Relaxed structures: Rh3Te4

Films of Rh3Te4 with (001) faces were cut to different thicknesses. Each has the bulk's composition, and bare surfaces. The in-plane lattice was held at the bulk's, and all atoms relaxed.

Rh3Te4 (C2/m), relaxed in PBEsol (GPAW):
{"group": "C2/m", "cell": {"a": 12.681, "b": 3.996, "c": 6.812, "beta": 119.67}, "sites": [["Rh", "2a", 0, 0, 0], ["Rh", "4i", 0.2356, 0.5, 0.7198], ["Te", "4i", 0.1192, 0, 0.4562], ["Te", "4i", 0.135, 0.5, 0.981]]}

The (001) surface of Rh3Te4 (C2/m), 5.9 Å film, relaxed in PBEsol (GPAW):
7
Lattice="3.9959 0 0 -1.998 6.3403 0 0 0 18.4009" pbc="T T F"
Te 0 3.392 6.602
Rh 0 5.702 7.722
Te 1.998 1.563 9.097
Rh 0 3.37 9.2
Te 1.998 5.177 9.304
Rh 0 1.038 10.679
Te 0 3.348 11.799

The (001) surface of Rh3Te4 (C2/m), 11.8 Å film, relaxed in PBEsol (GPAW):
14
Lattice="3.9959 0 0 -1.998 6.3403 0 0 0 24.3204" pbc="T T F"
Te 0 3.436 6.692
Rh 0 5.755 7.751
Te 1.998 1.682 9.003
Rh 0 3.375 9.326
Te 1.998 5.241 9.264
Rh 0 1.006 10.859
Te 0 3.45 11.965
Te 1.998 0.32 12.356
Rh 1.998 2.764 13.462
Rh 1.998 0.394 14.994
Te 1.998 4.869 15.056
Te 0 2.088 15.317
Rh 0 4.355 16.569
Te 1.998 0.334 17.629

The (001) surface of Rh3Te4 (C2/m), 17.8 Å film, relaxed in PBEsol (GPAW):
21
Lattice="3.9959 0 0 -1.998 6.3403 0 0 0 30.24" pbc="T T F"
Te 0 3.465 6.675
Rh 0 5.773 7.752
Te 1.998 1.685 9.025
Rh 0 3.382 9.303
Te 1.998 5.261 9.266
Rh 0 1.034 10.875
Te 0 3.478 11.938
Te 1.998 0.394 12.412
Rh 1.998 2.841 13.453
Te 1.998 4.976 15.011
Rh 1.998 0.4 15.12
Te 0 2.164 15.229
Rh 0 4.298 16.787
Te 1.998 0.406 17.828
Te 1.998 3.662 18.302
Rh 1.998 6.106 19.365
Rh 1.998 3.757 20.937
Te 0 1.878 20.973
Te 0 5.455 21.215
Rh 1.998 1.367 22.488
Te 1.998 3.675 23.565
